Relaxed structures: GeSb4Te7

In GeSb4Te7, one Sb atom in 12 (site 1 of 2) was replaced by Sc, Rh or Re. All runs used one cell of 36 atoms, in which the atoms and the lattice relaxed.

Sc substituting for Sb (site 1 of 2) in GeSb4Te7 (P-3m1), 1 in 12, relaxed in r2SCAN+rVV10:
{"group": "P31m", "cell": {"a": 7.387, "c": 24.016}, "sites": [["Ge", "3c", 0, 0.3259, 0.9997], ["Sb", "1a", 0, 0, 0.5836], ["Sb", "2b", "1/3", "2/3", 0.5824], ["Sb", "2b", "1/3", "2/3", 0.8437], ["Sb", "3c", 0, 0.6625, 0.1532], ["Sb", "3c", 0, 0.6665, 0.4175], ["Sc", "1a", 0, 0, 0.8541], ["Te", "1a", 0, 0, 0.0686], ["Te", "1a", 0, 0, 0.346], ["Te", "2b", "1/3", "2/3", 0.069], ["Te", "2b", "1/3", "2/3", 0.3461], ["Te", "3c", 0, 0.3211, 0.7796], ["Te", "3c", 0, 0.3333, 0.2239], ["Te", "3c", 0, 0.3344, 0.4995], ["Te", "3c", 0, 0.6678, 0.6536], ["Te", "3c", 0, 0.679, 0.928]]}

Sc substituting for Sb (site 1 of 2) in GeSb4Te7 (P-3m1), 1 in 12, relaxed in rVV10:
{"group": "P31m", "cell": {"a": 7.562, "c": 23.928}, "sites": [["Ge", "3c", 0, 0.6742, 0.0005], ["Sb", "1a", 0, 0, 0.4138], ["Sb", "2b", "1/3", "2/3", 0.1606], ["Sb", "2b", "1/3", "2/3", 0.4155], ["Sb", "3c", 0, 0.3336, 0.5841], ["Sb", "3c", 0, 0.338, 0.8429], ["Sc", "1a", 0, 0, 0.1482], ["Te", "1a", 0, 0, 0.6569], ["Te", "1a", 0, 0, 0.9301], ["Te", "2b", "1/3", "2/3", 0.6569], ["Te", "2b", "1/3", "2/3", 0.9295], ["Te", "3c", 0, 0.3198, 0.0748], ["Te", "3c", 0, 0.3322, 0.3431], ["Te", "3c", 0, 0.6651, 0.5005], ["Te", "3c", 0, 0.6669, 0.7711], ["Te", "3c", 0, 0.6831, 0.225]]}

Rh substituting for Sb (site 1 of 2) in GeSb4Te7 (P-3m1), 1 in 12, relaxed in r2SCAN+rVV10:
{"group": "P31m", "cell": {"a": 7.352, "c": 23.741}, "sites": [["Ge", "3c", 0, 0.3237, 0.9959], ["Rh", "1a", 0, 0, 0.8514], ["Sb", "1a", 0, 0, 0.5898], ["Sb", "2b", "1/3", "2/3", 0.5857], ["Sb", "2b", "1/3", "2/3", 0.8436], ["Sb", "3c", 0, 0.6608, 0.1512], ["Sb", "3c", 0, 0.6661, 0.4191], ["Te", "1a", 0, 0, 0.0652], ["Te", "1a", 0, 0, 0.3464], ["Te", "2b", "1/3", "2/3", 0.0653], ["Te", "2b", "1/3", "2/3", 0.3464], ["Te", "3c", 0, 0.293, 0.783], ["Te", "3c", 0, 0.3336, 0.5025], ["Te", "3c", 0, 0.3337, 0.2232], ["Te", "3c", 0, 0.6638, 0.6593], ["Te", "3c", 0, 0.6995, 0.9208]]}

Rh substituting for Sb (site 1 of 2) in GeSb4Te7 (P-3m1), 1 in 12, relaxed in rVV10:
{"group": "P31m", "cell": {"a": 7.546, "c": 23.634}, "sites": [["Ge", "3c", 0, 0.6783, 0.0036], ["Rh", "1a", 0, 0, 0.1534], ["Sb", "1a", 0, 0, 0.4083], ["Sb", "2b", "1/3", "2/3", 0.1597], ["Sb", "2b", "1/3", "2/3", 0.4122], ["Sb", "3c", 0, 0.334, 0.5826], ["Sb", "3c", 0, 0.3404, 0.8446], ["Te", "1a", 0, 0, 0.6565], ["Te", "1a", 0, 0, 0.933], ["Te", "2b", "1/3", "2/3", 0.6566], ["Te", "2b", "1/3", "2/3", 0.9333], ["Te", "3c", 0, 0.297, 0.0823], ["Te", "3c", 0, 0.3349, 0.3375], ["Te", "3c", 0, 0.6651, 0.4977], ["Te", "3c", 0, 0.6668, 0.7716], ["Te", "3c", 0, 0.7047, 0.2219]]}

Re substituting for Sb (site 1 of 2) in GeSb4Te7 (P-3m1), 1 in 12, spin-polarized, relaxed in r2SCAN+rVV10:
{"group": "P31m", "cell": {"a": 7.386, "c": 23.544}, "sites": [["Ge", "3c", 0, 0.3232, 0.9949], ["Re", "1a", 0, 0, 0.8495], ["Sb", "1a", 0, 0, 0.5903], ["Sb", "2b", "1/3", "2/3", 0.5877], ["Sb", "2b", "1/3", "2/3", 0.8433], ["Sb", "3c", 0, 0.661, 0.1506], ["Sb", "3c", 0, 0.6664, 0.4198], ["Te", "1a", 0, 0, 0.0638], ["Te", "1a", 0, 0, 0.3465], ["Te", "2b", "1/3", "2/3", 0.0638], ["Te", "2b", "1/3", "2/3", 0.3468], ["Te", "3c", 0, 0.2945, 0.7844], ["Te", "3c", 0, 0.3332, 0.2228], ["Te", "3c", 0, 0.3342, 0.5033], ["Te", "3c", 0, 0.666, 0.6608], ["Te", "3c", 0, 0.6989, 0.919]]}

Re substituting for Sb (site 1 of 2) in GeSb4Te7 (P-3m1), 1 in 12, spin-polarized, relaxed in rVV10:
{"group": "P31m", "cell": {"a": 7.574, "c": 23.537}, "sites": [["Ge", "3c", 0, 0.3233, 0.9964], ["Re", "1a", 0, 0, 0.8461], ["Sb", "1a", 0, 0, 0.5913], ["Sb", "2b", "1/3", "2/3", 0.5883], ["Sb", "2b", "1/3", "2/3", 0.8409], ["Sb", "3c", 0, 0.6608, 0.1556], ["Sb", "3c", 0, 0.6662, 0.4175], ["Te", "1a", 0, 0, 0.066], ["Te", "1a", 0, 0, 0.3431], ["Te", "2b", "1/3", "2/3", 0.0657], ["Te", "2b", "1/3", "2/3", 0.3433], ["Te", "3c", 0, 0.2936, 0.7805], ["Te", "3c", 0, 0.3327, 0.2282], ["Te", "3c", 0, 0.3348, 0.5019], ["Te", "3c", 0, 0.666, 0.662], ["Te", "3c", 0, 0.7009, 0.9168]]}
